Relaxed structures: BaBiO3

A uniaxial stress strained BaBiO3 along [001]. Positive strain is tensile. The atoms and the rest of the lattice relaxed, so that the only stress is the imposed one.

BaBiO3 (C2/m), relaxed in LDA (VASP):
{"group": "C2/m", "cell": {"a": 10.5, "b": 6.067, "c": 6.143, "beta": 125.31}, "sites": [["Ba", "4i", 0.2487, 0, 0.74], ["Bi", "2a", 0, 0, 0], ["Bi", "2d", 0, 0.5, 0.5], ["O", "4i", 0.2405, 0.5, 0.8219], ["O", "8j", 0.0458, 0.2559, 0.3064]]}

BaBiO3 (C2/m), relaxed in WC (SIESTA):
{"group": "C2/m", "cell": {"a": 10.683, "b": 6.169, "c": 6.254, "beta": 125.25}, "sites": [["Ba", "4i", 0.2487, 0, 0.7383], ["Bi", "2a", 0, 0, 0], ["Bi", "2d", 0, 0.5, 0.5], ["O", "4i", 0.2419, 0.5, 0.8283], ["O", "8j", 0.0499, 0.2543, 0.309]]}

BaBiO3 (C2/m), -3% uniaxial strain along [001], relaxed in HSE06 (our DFT code):
{"group": "C2/m", "cell": {"a": 10.553, "b": 6.214, "c": 5.997, "beta": 124.21}, "sites": [["Ba", "4i", 0.2498, 0, 0.7395], ["Bi", "2a", 0, 0, 0], ["Bi", "2d", 0, 0.5, 0.5], ["O", "4i", 0.2376, 0.5, 0.8069], ["O", "8j", 0.0399, 0.261, 0.3004]]}

BaBiO3 (C2/m), -3% uniaxial strain along [001], relaxed in PBEsol (our DFT code):
{"group": "C2/m", "cell": {"a": 10.541, "b": 6.204, "c": 5.999, "beta": 124.22}, "sites": [["Ba", "4i", 0.2493, 0, 0.7375], ["Bi", "2a", 0, 0, 0], ["Bi", "2d", 0, 0.5, 0.5], ["O", "4i", 0.2405, 0.5, 0.8157], ["O", "8j", 0.0446, 0.2577, 0.3028]]}

BaBiO3 (C2/m), -3% uniaxial strain along [001], relaxed in r2SCAN (our DFT code):
{"group": "C2/m", "cell": {"a": 10.591, "b": 6.228, "c": 6.021, "beta": 124.28}, "sites": [["Ba", "4i", 0.2497, 0, 0.7404], ["Bi", "2a", 0, 0, 0], ["Bi", "2d", 0, 0.5, 0.5], ["O", "4i", 0.2395, 0.5, 0.8067], ["O", "8j", 0.039, 0.2594, 0.2979]]}

BaBiO3 (C2/m), -3% uniaxial strain along [001], relaxed in WC (SIESTA):
{"group": "C2/m", "cell": {"a": 10.64, "b": 6.249, "c": 6.066, "beta": 124.19}, "sites": [["Ba", "4i", 0.249, 0, 0.736], ["Bi", "2a", 0, 0, 0], ["Bi", "2d", 0, 0.5, 0.5], ["O", "4i", 0.2421, 0.5, 0.8234], ["O", "8j", 0.05, 0.2555, 0.307]]}

BaBiO3 (C2/m), -1.5% uniaxial strain along [001], relaxed in HSE06 (our DFT code):
{"group": "C2/m", "cell": {"a": 10.578, "b": 6.175, "c": 6.09, "beta": 124.75}, "sites": [["Ba", "4i", 0.2493, 0, 0.7405], ["Bi", "2a", 0, 0, 0], ["Bi", "2d", 0, 0.5, 0.5], ["O", "4i", 0.2376, 0.5, 0.809], ["O", "8j", 0.0401, 0.2601, 0.3019]]}

BaBiO3 (C2/m), -1.5% uniaxial strain along [001], relaxed in PBEsol (our DFT code):
{"group": "C2/m", "cell": {"a": 10.563, "b": 6.163, "c": 6.091, "beta": 124.76}, "sites": [["Ba", "4i", 0.249, 0, 0.7388], ["Bi", "2a", 0, 0, 0], ["Bi", "2d", 0, 0.5, 0.5], ["O", "4i", 0.2404, 0.5, 0.8181], ["O", "8j", 0.0447, 0.257, 0.3041]]}

BaBiO3 (C2/m), -1.5% uniaxial strain along [001], relaxed in r2SCAN (our DFT code):
{"group": "C2/m", "cell": {"a": 10.614, "b": 6.189, "c": 6.114, "beta": 124.81}, "sites": [["Ba", "4i", 0.2493, 0, 0.7415], ["Bi", "2a", 0, 0, 0], ["Bi", "2d", 0, 0.5, 0.5], ["O", "4i", 0.2394, 0.5, 0.8093], ["O", "8j", 0.0393, 0.2586, 0.2996]]}

BaBiO3 (C2/m), -1.5% uniaxial strain along [001], relaxed in WC (SIESTA):
{"group": "C2/m", "cell": {"a": 10.661, "b": 6.208, "c": 6.16, "beta": 124.73}, "sites": [["Ba", "4i", 0.2489, 0, 0.7373], ["Bi", "2a", 0, 0, 0], ["Bi", "2d", 0, 0.5, 0.5], ["O", "4i", 0.2421, 0.5, 0.826], ["O", "8j", 0.0499, 0.2549, 0.3079]]}

BaBiO3 (C2/m), +1.5% uniaxial strain along [001], relaxed in HSE06 (our DFT code):
{"group": "C2/m", "cell": {"a": 10.633, "b": 6.102, "c": 6.275, "beta": 125.78}, "sites": [["Ba", "4i", 0.248, 0, 0.742], ["Bi", "2a", 0, 0, 0], ["Bi", "2d", 0, 0.5, 0.5], ["O", "4i", 0.2378, 0.5, 0.8121], ["O", "8j", 0.0403, 0.2583, 0.3048]]}

BaBiO3 (C2/m), +1.5% uniaxial strain along [001], relaxed in PBEsol (our DFT code):
{"group": "C2/m", "cell": {"a": 10.614, "b": 6.087, "c": 6.277, "beta": 125.79}, "sites": [["Ba", "4i", 0.2484, 0, 0.7408], ["Bi", "2a", 0, 0, 0], ["Bi", "2d", 0, 0.5, 0.5], ["O", "4i", 0.2404, 0.5, 0.8218], ["O", "8j", 0.0449, 0.2555, 0.3066]]}

BaBiO3 (C2/m), +1.5% uniaxial strain along [001], relaxed in WC (SIESTA):
{"group": "C2/m", "cell": {"a": 10.708, "b": 6.133, "c": 6.347, "beta": 125.73}, "sites": [["Ba", "4i", 0.2483, 0, 0.7391], ["Bi", "2a", 0, 0, 0], ["Bi", "2d", 0, 0.5, 0.5], ["O", "4i", 0.2418, 0.5, 0.8301], ["O", "8j", 0.0499, 0.2536, 0.3101]]}

BaBiO3 (C2/m), +3% uniaxial strain along [001], relaxed in HSE06 (our DFT code):
{"group": "C2/m", "cell": {"a": 10.663, "b": 6.068, "c": 6.368, "beta": 126.26}, "sites": [["Ba", "4i", 0.2471, 0, 0.7423], ["Bi", "2a", 0, 0, 0], ["Bi", "2d", 0, 0.5, 0.5], ["O", "4i", 0.2379, 0.5, 0.8129], ["O", "8j", 0.0402, 0.2573, 0.3061]]}

BaBiO3 (C2/m), +3% uniaxial strain along [001], relaxed in PBEsol (our DFT code):
{"group": "C2/m", "cell": {"a": 10.643, "b": 6.052, "c": 6.37, "beta": 126.27}, "sites": [["Ba", "4i", 0.2478, 0, 0.7414], ["Bi", "2a", 0, 0, 0], ["Bi", "2d", 0, 0.5, 0.5], ["O", "4i", 0.2403, 0.5, 0.8231], ["O", "8j", 0.0449, 0.2547, 0.308]]}

BaBiO3 (C2/m), +3% uniaxial strain along [001], relaxed in LDA (VASP):
{"group": "C2/m", "cell": {"a": 10.555, "b": 5.991, "c": 6.327, "beta": 126.31}, "sites": [["Ba", "4i", 0.248, 0, 0.7418], ["Bi", "2a", 0, 0, 0], ["Bi", "2d", 0, 0.5, 0.5], ["O", "4i", 0.2404, 0.5, 0.8251], ["O", "8j", 0.046, 0.2544, 0.309]]}

BaBiO3 (C2/m), +3% uniaxial strain along [001], relaxed in WC (SIESTA):
{"group": "C2/m", "cell": {"a": 10.734, "b": 6.099, "c": 6.441, "beta": 126.19}, "sites": [["Ba", "4i", 0.2479, 0, 0.7395], ["Bi", "2a", 0, 0, 0], ["Bi", "2d", 0, 0.5, 0.5], ["O", "4i", 0.2417, 0.5, 0.8316], ["O", "8j", 0.05, 0.253, 0.3113]]}

BaBiO3 (C2/m), +3% uniaxial strain along [001], other dimensions held, relaxed in HSE06 (our DFT code):
{"group": "C2/m", "cell": {"a": 10.711, "b": 6.137, "c": 6.368, "beta": 126.07}, "sites": [["Ba", "4i", 0.2471, 0, 0.7414], ["Bi", "2a", 0, 0, 0], ["Bi", "2d", 0, 0.5, 0.5], ["O", "4i", 0.2378, 0.5, 0.8112], ["O", "8j", 0.0396, 0.2581, 0.3052]]}

BaBiO3 (C2/m), +3% uniaxial strain along [001], other dimensions held, relaxed in PBEsol (our DFT code):
{"group": "C2/m", "cell": {"a": 10.695, "b": 6.124, "c": 6.37, "beta": 126.09}, "sites": [["Ba", "4i", 0.2477, 0, 0.7401], ["Bi", "2a", 0, 0, 0], ["Bi", "2d", 0, 0.5, 0.5], ["O", "4i", 0.2402, 0.5, 0.8215], ["O", "8j", 0.0445, 0.2554, 0.3073]]}

BaBiO3 (C2/m), +3% uniaxial strain along [001], other dimensions held, relaxed in r2SCAN (our DFT code):
{"group": "C2/m", "cell": {"a": 10.75, "b": 6.151, "c": 6.393, "beta": 126.14}, "sites": [["Ba", "4i", 0.2477, 0, 0.7428], ["Bi", "2a", 0, 0, 0], ["Bi", "2d", 0, 0.5, 0.5], ["O", "4i", 0.2394, 0.5, 0.8126], ["O", "8j", 0.0392, 0.2567, 0.3031]]}

BaBiO3 (C2/m), +3% uniaxial strain along [001], other dimensions held, relaxed in WC (SIESTA):
{"group": "C2/m", "cell": {"a": 10.791, "b": 6.17, "c": 6.441, "beta": 126.05}, "sites": [["Ba", "4i", 0.248, 0, 0.7383], ["Bi", "2a", 0, 0, 0], ["Bi", "2d", 0, 0.5, 0.5], ["O", "4i", 0.2417, 0.5, 0.8305], ["O", "8j", 0.0498, 0.2535, 0.3107]]}
